Crystal record: LaIrAl3 (I4mm)

LaIrAl3 was derived from LaNiGa3 (I4mm) by replacing Ni by Ir, then replacing Ga by Al.

How was it computed?
PBEsol: plane-wave DFT, gave the structure
HSE06: hybrid DFT, relaxed for itself
SevenNet-0: machine-learned potential, relaxed for itself
r2SCAN: meta-GGA DFT, relaxed for itself

Computing times, on virtual CPUs of a shared AMD EPYC server
Method | k-points | One run
PBEsol | 9×9×9 | 26 s on 1 CPU
r2SCAN | 9×9×9 | 26 s on 1 CPU
HSE06 | 7×7×7 | 56 s on 2 CPUs
SevenNet-0 | n/a | under 1 s on 1 CPU
One run is the wall time to compute the 5-atom cell from scratch, at fixed geometry with those k-points, plus any analysis of its bands, orbitals and charges, which differs between methods.

HSE06 tends to make a metal's bands too wide and its moments too large, so a GGA is often nearer to measurement. The density of states is a broadened average over interpolated bands, and can be 20% or more from the value at the Fermi level itself.

Where are the atoms?
The crystal is tetragonal (I4mm). Its primitive cell in JSON:
{"lattice_angstrom": [[0.0, -4.2735, 0.0], [-4.2735, 0.0, 0.0], [2.1368, -2.1368, -5.4212]], "species": ["Ir", "Al", "Al", "Al", "La"], "fractional": [[0.3678, 0.6322, 0.2644], [0.5928, 0.4072, 0.8144], [0.7503, 0.7497, 0.4993], [0.2503, 0.2497, 0.4993], [0.9985, 0.0015, 0.0029]]}

What is known of its stability?
At 0 K, PBEsol finds no imaginary vibration at the zone centre.

What does the calculation predict?
Property | PBEsol | HSE06 | SevenNet-0 | r2SCAN
Formation energy (eV/atom) | −0.654 | −0.787 | −0.765 | −0.753
Volume per atom (Å³) | 19.80 | 20.23 | 20.62 | 20.20
Bulk modulus (GPa) | 98 | 94 | 105 | 97
Density of states at E_F (states/eV per atom) | 0.62 | 0.52 | n/a | 0.57
Shear modulus (GPa) | 37 | 36 | 25 | 40
Debye temperature from elasticity (K) | 285 | 284 | 237 | 298
Highest phonon at Γ (cm⁻¹) | 348 | 334 | 317 | 335

It has no band gap in PBEsol. It has none in HSE06 either.